Relaxed structures: MgZn5O6

One point defect at a time was put into MgZn5O6: Mg-on-Zn antisite (site 1 of 5); Zn vacancy (site 2 of 5); Zn vacancy (site 5 of 5). The perfect cell has 36 atoms. Its lattice was held, and the atoms relaxed.

A neutral Mg-on-Zn antisite (site 1 of 5) in MgZn5O6 (P3m1), 36-atom cell, relaxed in PBEsol (VASP):
{"group": "P31m", "cell": {"a": 5.623, "c": 15.591}, "sites": [["Mg", "1a", 0, 0, 0.1656], ["Mg", "3c", 0, 0.6681, 0.3316], ["O", "1a", 0, 0, 0.2921], ["O", "1a", 0, 0, 0.6268], ["O", "1a", 0, 0, 0.9619], ["O", "2b", "1/3", "2/3", 0.2946], ["O", "2b", "1/3", "2/3", 0.6268], ["O", "2b", "1/3", "2/3", 0.9604], ["O", "3c", 0, 0.6666, 0.1278], ["O", "3c", 0, 0.6669, 0.4588], ["O", "3c", 0, 0.6673, 0.7938], ["Zn", "1a", 0, 0, 0.4997], ["Zn", "1a", 0, 0, 0.8344], ["Zn", "2b", "1/3", "2/3", 0.1676], ["Zn", "2b", "1/3", "2/3", 0.4995], ["Zn", "2b", "1/3", "2/3", 0.8331], ["Zn", "3c", 0, 0.6646, 0.0007], ["Zn", "3c", 0, 0.6668, 0.6665]]}

A neutral Zn vacancy (site 2 of 5) in MgZn5O6 (P3m1), 36-atom cell, spin-polarized, relaxed in PBEsol (VASP):
{"group": "P31m", "cell": {"a": 5.623, "c": 15.591}, "sites": [["Mg", "1a", 0, 0, 0.318], ["Mg", "2b", "1/3", "2/3", 0.3349], ["O", "1a", 0, 0, 0.1592], ["O", "1a", 0, 0, 0.4518], ["O", "1a", 0, 0, 0.794], ["O", "2b", "1/3", "2/3", 0.1272], ["O", "2b", "1/3", "2/3", 0.4621], ["O", "2b", "1/3", "2/3", 0.7896], ["O", "3c", 0, 0.3303, 0.6249], ["O", "3c", 0, 0.3451, 0.2971], ["O", "3c", 0, 0.377, 0.9561], ["Zn", "1a", 0, 0, 0.6672], ["Zn", "2b", "1/3", "2/3", 0.001], ["Zn", "2b", "1/3", "2/3", 0.6633], ["Zn", "3c", 0, 0.3267, 0.4971], ["Zn", "3c", 0, 0.3343, 0.8342], ["Zn", "3c", 0, 0.3382, 0.169]]}

A neutral Zn vacancy (site 5 of 5) in MgZn5O6 (P3m1), 36-atom cell, spin-polarized, relaxed in PBEsol (VASP):
{"group": "P31m", "cell": {"a": 5.623, "c": 15.591}, "sites": [["Mg", "1a", 0, 0, 0.3324], ["Mg", "2b", "1/3", "2/3", 0.3301], ["O", "1a", 0, 0, 0.1246], ["O", "1a", 0, 0, 0.4598], ["O", "1a", 0, 0, 0.8088], ["O", "2b", "1/3", "2/3", 0.1281], ["O", "2b", "1/3", "2/3", 0.4567], ["O", "2b", "1/3", "2/3", 0.7948], ["O", "3c", 0, 0.3317, 0.2934], ["O", "3c", 0, 0.3378, 0.9615], ["O", "3c", 0, 0.3753, 0.6235], ["Zn", "1a", 0, 0, 0.9961], ["Zn", "2b", "1/3", "2/3", 0.0011], ["Zn", "2b", "1/3", "2/3", 0.6677], ["Zn", "3c", 0, 0.3306, 0.167], ["Zn", "3c", 0, 0.331, 0.8323], ["Zn", "3c", 0, 0.3334, 0.5013]]}
